Relaxed structures: Au4Al5Zn3

One point defect at a time was put into Au4Al5Zn3: Al vacancy (site 1 of 4); Au-on-Zn antisite (next to 2 Al, 4 Au and 4 Zn); O interstitial. The perfect cell has 24 atoms. Its lattice was held, and the atoms relaxed.

A neutral Al vacancy (site 1 of 4) in Au4Al5Zn3 (P-42m), 24-atom cell, relaxed in PBE:
{"group": "I-4m2", "cell": {"a": 8.661, "c": 11.988}, "sites": [["Al", "2a", 0, 0, 0], ["Al", "2c", 0, 0.5, 0.25], ["Al", "2d", 0, 0.5, 0.75], ["Al", "4e", 0, 0, 0.2517], ["Al", "8h", 0.2469, 0.2531, 0.75], ["Au", "8i", 0, 0.2466, 0.8706], ["Au", "8i", 0, 0.2508, 0.3668], ["Zn", "4f", 0, 0.5, 0.5013], ["Zn", "8g", 0.2473, 0.2473, 0.5]]}

A neutral Au-on-Zn antisite (next to 2 Al, 4 Au and 4 Zn) in Au4Al5Zn3 (P-42m), 24-atom cell, relaxed in PBE:
{"group": "I-4m2", "cell": {"a": 8.661, "c": 11.988}, "sites": [["Al", "2a", 0, 0, 0], ["Al", "2b", 0, 0, 0.5], ["Al", "4e", 0, 0, 0.247], ["Al", "4f", 0, 0.5, 0.5065], ["Al", "8g", 0.2495, 0.2495, 0], ["Au", "2d", 0, 0.5, 0.75], ["Au", "8i", 0, 0.2379, 0.6177], ["Au", "8i", 0, 0.2483, 0.1188], ["Zn", "2c", 0, 0.5, 0.25], ["Zn", "8h", 0.2489, 0.2511, 0.75]]}

A neutral O interstitial in Au4Al5Zn3 (P-42m), 24-atom cell, relaxed in PBE:
25
Lattice="0 -5.9941 -6.124 -6.124 5.9941 0 0 5.9941 -6.124" pbc="T T T"
Al -4.763 4.701 -10.883
Zn -1.642 1.482 -10.745
Au -6.021 3.172 -9.242
Au -5.953 8.822 -9.177
O -2.547 4.275 -8.666
Al -4.242 4.487 -7.9
Zn -4.624 1.482 -7.762
Al -1.505 -1.519 -7.626
Zn -1.431 1.237 -7.551
Al -1.308 3.886 -7.428
Zn -4.535 7.388 -7.366
Au -0.267 5.906 -6.388
Au -3.121 -2.822 -6.018
Au -6.001 5.691 -5.999
Au -3.055 2.826 -5.948
Al -5.118 1.639 -5.115
Al -1.563 4.499 -4.593
Zn -1.245 1.392 -4.531
Al -4.497 4.389 -4.494
Al -4.527 7.484 -4.524
Al -1.778 -1.51 -4.237
Au -3.506 0.625 -3.503
Au -3.049 5.913 -3.046
Zn -1.677 1.644 -1.674
Al -4.597 4.499 -1.559
